Relaxed structures: Li2CdSiSe3Te

In Li2CdSiSe3Te, a fraction x of the Se atoms was replaced by S. Every composition used one cell of 16 atoms with 6 of these sites, and the atoms and the lattice relaxed.

Li2CdSiSe3Te (Cm), relaxed in PBEsol (VASP):
{"group": "Cm", "cell": {"a": 8.323, "b": 8.154, "c": 7.108, "beta": 124.39}, "sites": [["Cd", "2a", 0.49, 0, 0.4816], ["Li", "4b", 0.0079, 0.2281, 0.0034], ["Se", "2a", 0.3762, 0.5, 0.7172], ["Se", "4b", 0.3689, 0.2788, 0.2365], ["Si", "2a", 0.4774, 0.5, 0.4785], ["Te", "2a", 0.3418, 0, 0.751]]}

Li2CdSiSe2STe (Cm), relaxed in PBEsol (VASP):
{"group": "Cm", "cell": {"a": 8.152, "b": 8.105, "c": 6.967, "beta": 123.79}, "sites": [["Cd", "2a", 0.4953, 0, 0.4865], ["Li", "4b", 0.0056, 0.2158, 0.9927], ["S", "2a", 0.3729, 0.5, 0.7093], ["Se", "4b", 0.3705, 0.2787, 0.2392], ["Si", "2a", 0.4746, 0.5, 0.4855], ["Te", "2a", 0.3441, 0, 0.7631]]}

Li2CdSiSeS2Te (P1), relaxed in PBEsol (VASP):
16
Lattice="-3.9122 0.0483 5.6719 4.1915 0.0153 5.7559 -0.0326 7.9578 0.0447" pbc="T T T"
Si 1.935 4.041 2.776
S 0.238 3.99 4.067
Te -0.221 7.966 4.382
Li 0.312 2.253 5.729
Li -3.756 6.248 5.709
Li 4.134 1.694 5.789
Li 0.066 5.689 5.769
Se -1.86 2.309 6.996
Se 2.175 6.271 7.06
S 2.187 1.8 7.177
S -1.881 5.796 7.157
Cd -1.788 0.056 8.445
Si 2.091 0.094 8.468
Cd 2.248 4.019 8.509
S 0.361 8.001 9.803
Te -0.065 4.018 10.074

Li2CdSiS3Te (Cm), relaxed in PBEsol (VASP):
{"group": "Cm", "cell": {"a": 8.066, "b": 7.829, "c": 6.81, "beta": 124.29}, "sites": [["Cd", "2a", 0.4944, 0, 0.4774], ["Li", "4b", 0.0123, 0.2168, 0.0111], ["S", "2a", 0.3734, 0.5, 0.7061], ["S", "4b", 0.3677, 0.2831, 0.2378], ["Si", "2a", 0.4688, 0.5, 0.471], ["Te", "2a", 0.3426, 0, 0.7559]]}
